Relaxed structures: Ti2GeN

One point defect at a time was put into Ti2GeN: N vacancy; Ti vacancy; Ge vacancy. The perfect cell has 28 atoms. Its lattice was held, and the atoms relaxed.

Ti2GeN (R-3m), relaxed in r2SCAN+rVV10:
{"group": "R-3m", "cell": {"a": 3.023, "c": 19.489}, "sites": [["Ge", "3a", 0, 0, 0], ["N", "3b", 0, 0, 0.5], ["Ti", "6c", 0, 0, 0.2247]]}

A neutral N vacancy in Ti2GeN (R-3m), 28-atom cell, relaxed in r2SCAN:
{"group": "R-3", "cell": {"a": 8.022, "c": 19.52}, "sites": [["Ge", "3a", 0, 0, 0], ["Ge", "18f", 0.0555, 0.8158, 0.6676], ["N", "18f", 0.0449, 0.8092, 0.166], ["Ti", "6c", 0, 0, 0.2246], ["Ti", "18f", 0.0405, 0.8018, 0.8906], ["Ti", "18f", 0.0492, 0.8053, 0.4403]]}

A neutral N vacancy in Ti2GeN (R-3m), 28-atom cell, relaxed in PBEsol:
{"group": "R-3", "cell": {"a": 7.947, "c": 19.476}, "sites": [["Ge", "3b", 0, 0, 0.5], ["Ge", "18f", 0.0539, 0.2389, 0.1674], ["N", "18f", 0.0457, 0.2368, 0.6661], ["Ti", "6c", 0, 0, 0.2758], ["Ti", "18f", 0.0415, 0.2384, 0.3906], ["Ti", "18f", 0.0495, 0.2448, 0.9402]]}

A neutral N vacancy in Ti2GeN (R-3m), 28-atom cell, relaxed in r2SCAN+rVV10:
{"group": "R-3", "cell": {"a": 7.999, "c": 19.489}, "sites": [["Ge", "3b", 0, 0, 0.5], ["Ge", "18f", 0.0549, 0.2395, 0.1676], ["N", "18f", 0.0449, 0.2357, 0.666], ["Ti", "6c", 0, 0, 0.2753], ["Ti", "18f", 0.0408, 0.2387, 0.3908], ["Ti", "18f", 0.0492, 0.2435, 0.9403]]}

A neutral Ti vacancy in Ti2GeN (R-3m), 28-atom cell, relaxed in r2SCAN:
{"group": "R3", "cell": {"a": 8.022, "c": 19.52}, "sites": [["Ge", "3a", 0, 0, 0.7164], ["Ge", "9b", 0.0452, 0.7985, 0.3812], ["Ge", "9b", 0.1355, 0.4081, 0.7143], ["N", "3a", 0, 0, 0.215], ["N", "9b", 0.0506, 0.8012, 0.8797], ["N", "9b", 0.139, 0.4284, 0.2146], ["Ti", "3a", 0, 0, 0.4879], ["Ti", "9b", 0.0437, 0.8052, 0.604], ["Ti", "9b", 0.057, 0.8224, 0.154], ["Ti", "9b", 0.1436, 0.4263, 0.9385], ["Ti", "9b", 0.1507, 0.4362, 0.4944]]}

A neutral Ti vacancy in Ti2GeN (R-3m), 28-atom cell, relaxed in PBEsol:
{"group": "R3", "cell": {"a": 7.947, "c": 19.476}, "sites": [["Ge", "3a", 0, 0, 0.141], ["Ge", "9b", 0.0571, 0.2505, 0.8101], ["Ge", "9b", 0.1369, 0.7152, 0.1425], ["N", "3a", 0, 0, 0.6425], ["N", "9b", 0.0442, 0.2383, 0.3091], ["N", "9b", 0.1359, 0.7165, 0.6437], ["Ti", "3a", 0, 0, 0.3683], ["Ti", "9b", 0.0478, 0.2313, 0.0298], ["Ti", "9b", 0.0511, 0.2405, 0.5856], ["Ti", "9b", 0.1387, 0.7109, 0.9196], ["Ti", "9b", 0.1542, 0.7232, 0.3695]]}

A neutral Ti vacancy in Ti2GeN (R-3m), 28-atom cell, relaxed in r2SCAN+rVV10:
{"group": "R3", "cell": {"a": 7.999, "c": 19.489}, "sites": [["Ge", "3a", 0, 0, 0.2836], ["Ge", "9b", 0.0603, 0.2561, 0.9526], ["Ge", "9b", 0.1329, 0.7129, 0.2855], ["N", "3a", 0, 0, 0.7849], ["N", "9b", 0.044, 0.2382, 0.452], ["N", "9b", 0.1348, 0.717, 0.7869], ["Ti", "3a", 0, 0, 0.5122], ["Ti", "9b", 0.0477, 0.2307, 0.1725], ["Ti", "9b", 0.0509, 0.2406, 0.7279], ["Ti", "9b", 0.1386, 0.7105, 0.0624], ["Ti", "9b", 0.1555, 0.7236, 0.5127]]}

A neutral Ge vacancy in Ti2GeN (R-3m), 28-atom cell, relaxed in r2SCAN:
{"group": "R-3", "cell": {"a": 8.022, "c": 19.52}, "sites": [["Ge", "18f", 0.0572, 0.8033, 0.6667], ["N", "3b", 0, 0, 0.5], ["N", "18f", 0.046, 0.806, 0.1683], ["Ti", "6c", 0, 0, 0.2262], ["Ti", "18f", 0.0447, 0.8082, 0.4409], ["Ti", "18f", 0.0469, 0.8107, 0.8909]]}

A neutral Ge vacancy in Ti2GeN (R-3m), 28-atom cell, relaxed in PBEsol:
{"group": "R-3", "cell": {"a": 7.947, "c": 19.476}, "sites": [["Ge", "18f", 0.0549, 0.248, 0.6669], ["N", "3b", 0, 0, 0.5], ["N", "18f", 0.0461, 0.2392, 0.1676], ["Ti", "6c", 0, 0, 0.2249], ["Ti", "18f", 0.0452, 0.2371, 0.4412], ["Ti", "18f", 0.0472, 0.2387, 0.8912]]}

A neutral Ge vacancy in Ti2GeN (R-3m), 28-atom cell, relaxed in r2SCAN+rVV10:
{"group": "R-3", "cell": {"a": 7.999, "c": 19.489}, "sites": [["Ge", "18f", 0.0566, 0.2529, 0.6667], ["N", "3b", 0, 0, 0.5], ["N", "18f", 0.046, 0.24, 0.1683], ["Ti", "6c", 0, 0, 0.2262], ["Ti", "18f", 0.0448, 0.2365, 0.4408], ["Ti", "18f", 0.047, 0.2361, 0.8912]]}
